Magnetic moments of Ta5FeBi3 (P63/mcm)

The starting structure is that of Zr5AgSb3 (P63/mcm), with Ag replaced by Fe, Zr replaced by Ta, and Sb replaced by Bi.

Method
VASP relaxed the atoms and the lattice in PBE, with PBE PAW potentials (Fe_pv, Ta_pv, Bi), a 520 eV cutoff, Gaussian smearing of 0.1 eV and 4×4×5 k-points along the computed cell's own vectors. The spins are collinear and spin–orbit coupling is left out, so no moment has an orbital part. An atom's moment is the part within a sphere round it, so the atoms' moments needn't add up to the cell's.

Computing times, on virtual CPUs of a shared Intel Xeon server
Method | k-points | Work | Runs | Total CPU time
PBE (VASP) | 4×4×5 | 1 cell of 18 atoms, relaxed | 4 | 68 min
A total includes any relaxation, mostly from another method's geometry, and further runs for band edges, spin states, other properties or references, whose cells and meshes can differ.

The PBE formation energy is against the pure elements, each relaxed by the same method, and has no fitted corrections. In a test on known compounds, such values lay typically 0.05 eV per atom from measured enthalpies, and over 0.18 in one case of ten.

Results
Net spin moment of the 18-atom cell: PBE gives 0.00 μB
Formation energy: PBE gives 0.503 eV/atom
Volume: PBE gives 19.93 Å³ per atom

In PBE the state given has no atom with a moment of 0.1 μB or more, and no gap or one of under 0.1 eV. Its spins started with sizes of 3 μB on Fe. The crystal was first relaxed from a start with parallel spins, and one other pattern of signs was then tried at that geometry. That ended with much the same moments as the first. An order that wasn't tried may lie lower. The relaxation kept the symmetry of the atoms and their starting spins. Any distortions of under 0.02 Å were then averaged out.

As the formation energy is positive, the crystal is unstable against its elements in this method.

Structure
The crystal is hexagonal, P63/mcm (No. 193), with a = 8.635 Å, c = 5.555 Å. These and the sites are of the conventional cell, and the computed one has 18 atoms.

Element | Site | Position | Spin moment in PBE (μB)
Fe | 2b | 0, 0, 0 | 0.00
Ta | 4d | 1/3, 2/3, 0 | 0.00
Ta | 6g | 0, 0.2406, 3/4 | 0.00
Bi | 6g | 0, 0.3912, 1/4 | 0.00